Relaxed structures: NbW3Se8

One point defect at a time was put into NbW3Se8: Se vacancy (site 1 of 4); Nb-on-W antisite (site 1 of 3). The perfect cell has 24 atoms. Its lattice was held, and the atoms relaxed.

NbW3Se8 (Pmm2), relaxed in rVV10:
{"group": "Pmm2", "cell": {"a": 3.391, "b": 13.069, "c": 5.875}, "sites": [["Nb", "1c", 0.5, 0, 0.8238], ["Se", "2g", 0, 0.1333, 0.6637], ["Se", "2g", 0, 0.3713, 0.3332], ["Se", "2h", 0.5, 0.1276, 0.17], ["Se", "2h", 0.5, 0.3714, 0.8333], ["W", "1a", 0, 0, 0.3429], ["W", "1b", 0, 0.5, 0.6664], ["W", "1d", 0.5, 0.5, 0.1667]]}

A neutral Se vacancy (site 1 of 4) in NbW3Se8 (Pmm2), 24-atom cell, relaxed in r2SCAN+D3(BJ):
23
Lattice="-3.3378 0 -5.7841 3.3378 0 -5.7841 0 -12.9438 0" pbc="T T T"
W 0.17 -0.017 -9.706
Se -0.003 -8.111 -9.639
Se 0.003 -4.817 -9.644
Se 0.019 -1.673 -7.779
Se -0.035 -11.324 -7.749
W 0.001 -6.462 -7.713
Se -1.669 -8.111 -6.753
Se 1.669 -8.114 -6.749
Se -1.669 -4.815 -6.745
Se 1.669 -4.814 -6.748
Nb 1.669 -0.012 -6.747
Nb -1.669 -0.052 -6.555
Se -1.669 -11.143 -4.808
W -1.669 -6.469 -4.821
W 1.669 -6.463 -4.822
Se 1.669 -1.637 -4.77
Se 1.669 -11.347 -4.745
Se 0.003 -8.111 -3.855
Se -0.003 -4.817 -3.86
W -0.17 -0.017 -3.922
Se 0.035 -11.324 -1.965
Se -0.019 -1.673 -1.995
W -0.001 -6.462 -1.929

A neutral Se vacancy (site 1 of 4) in NbW3Se8 (Pmm2), 24-atom cell, relaxed in rVV10:
23
Lattice="-3.3912 0 -5.8755 3.3912 0 -5.8755 0 -13.0691 0" pbc="T T T"
W 0.183 -0.018 -9.862
Se -0.004 -8.207 -9.791
Se 0.003 -4.846 -9.797
Se -0.033 -11.425 -7.868
Se 0.015 -1.706 -7.898
W 0.001 -6.525 -7.835
Se -1.696 -8.207 -6.861
Se 1.696 -8.21 -6.856
Se -1.696 -4.845 -6.851
Se 1.696 -4.843 -6.855
Nb 1.696 -0.014 -6.855
Nb -1.696 -0.048 -6.658
Se -1.696 -11.222 -4.886
W -1.696 -6.534 -4.897
W 1.696 -6.526 -4.898
Se 1.696 -11.448 -4.825
Se 1.696 -1.67 -4.845
W -0.183 -0.018 -3.987
Se 0.004 -8.207 -3.915
Se -0.003 -4.846 -3.921
Se 0.033 -11.425 -1.993
W -0.001 -6.525 -1.959
Se -0.015 -1.706 -2.022

A neutral Nb-on-W antisite (site 1 of 3) in NbW3Se8 (Pmm2), 24-atom cell, relaxed in r2SCAN+D3(BJ):
{"group": "Amm2", "cell": {"a": 12.944, "b": 6.676, "c": 11.568}, "sites": [["Nb", "2a", 0, 0, 0.1747], ["Nb", "4d", 0, 0.2379, 0.4127], ["Se", "4c", 0.1278, 0, 0.832], ["Se", "4c", 0.1378, 0, 0.3333], ["Se", "4c", 0.3726, 0, 0.6667], ["Se", "4c", 0.3727, 0, 0.1666], ["Se", "8f", 0.1277, 0.2481, 0.584], ["Se", "8f", 0.3727, 0.2499, 0.9167], ["W", "2a", 0, 0, 0.6667], ["W", "2b", 0.5, 0, 0.3333], ["W", "2b", 0.5, 0, 0.8332], ["W", "4e", 0.5, 0.2499, 0.5834]]}

A neutral Nb-on-W antisite (site 1 of 3) in NbW3Se8 (Pmm2), 24-atom cell, relaxed in rVV10:
{"group": "Amm2", "cell": {"a": 13.069, "b": 6.782, "c": 11.751}, "sites": [["Nb", "2a", 0, 0, 0.174], ["Nb", "4d", 0, 0.2389, 0.4129], ["Se", "4c", 0.1291, 0, 0.8322], ["Se", "4c", 0.1384, 0, 0.3333], ["Se", "4c", 0.3713, 0, 0.6667], ["Se", "4c", 0.3715, 0, 0.1666], ["Se", "8f", 0.1291, 0.2483, 0.5839], ["Se", "8f", 0.3715, 0.2499, 0.9167], ["W", "2a", 0, 0, 0.6667], ["W", "2b", 0.5, 0, 0.3333], ["W", "2b", 0.5, 0, 0.8332], ["W", "4e", 0.5, 0.2498, 0.5834]]}
